Relaxed structures: Co8InGaAl6

In Co8InGaAl6, every Ga atom was replaced by Si, Zn or Ge. Each began in the structure of Co8InGaAl6, and the atoms and the lattice relaxed within its symmetry.

Co8InGaAl6 (Fmmm), relaxed in PBEsol (VASP):
{"group": "Fmmm", "cell": {"a": 5.729, "b": 8.105, "c": 16.163}, "sites": [["Al", "8i", 0, 0, 0.2511], ["Al", "16m", 0, 0.2495, 0.1274], ["Co", "8e", 0.25, 0.25, 0], ["Co", "8f", 0.25, 0.25, 0.25], ["Co", "16n", 0.2432, 0, 0.1286], ["Ga", "4a", 0, 0, 0], ["In", "4b", 0, 0, 0.5]]}
